Relaxed structures: KO3I

In KO3I, every K atom was replaced by Na, Rb or Cs. Each began in the structure of KO3I, and the atoms and the lattice relaxed within its symmetry.

NaO3I (R3m), unstable to distortion according to a learned potential, relaxed in r2SCAN (VASP) (doubtful):
{"group": "R3m", "cell": {"a": 5.986, "c": 8.504}, "sites": [["I", "3a", 0, 0, 0.4658], ["Na", "3a", 0, 0, 0.0553], ["O", "9b", 0.1781, 0.3561, 0.2313]]}

NaO3I (R3m), unstable to distortion according to a learned potential, relaxed in PBEsol (GPAW):
{"group": "R3m", "cell": {"a": 5.968, "c": 8.204}, "sites": [["I", "3a", 0, 0, 0.4637], ["Na", "3a", 0, 0, 0.0402], ["O", "9b", 0.1728, 0.3457, 0.237]]}

CsO3I (R3m), relaxed in PBEsol (GPAW):
{"group": "R3m", "cell": {"a": 6.513, "c": 8.004}, "sites": [["Cs", "3a", 0, 0, 0.9633], ["I", "3a", 0, 0, 0.4816], ["O", "9b", 0.1867, 0.3735, 0.2567]]}

RbO3I (R3m), held on the lattice of KO3I, relaxed in r2SCAN (VASP) (doubtful):
{"group": "R3m", "cell": {"a": 6.235, "c": 7.86}, "sites": [["I", "3a", 0, 0, 0.4789], ["O", "9b", 0.1858, 0.3717, 0.2568], ["Rb", "3a", 0, 0, 0.9656]]}

RbO3I (R3m), held on the lattice of KO3I, relaxed in PBEsol (GPAW):
{"group": "R3m", "cell": {"a": 6.165, "c": 7.785}, "sites": [["I", "3a", 0, 0, 0.4756], ["O", "9b", 0.1794, 0.3589, 0.2589], ["Rb", "3a", 0, 0, 0.9626]]}
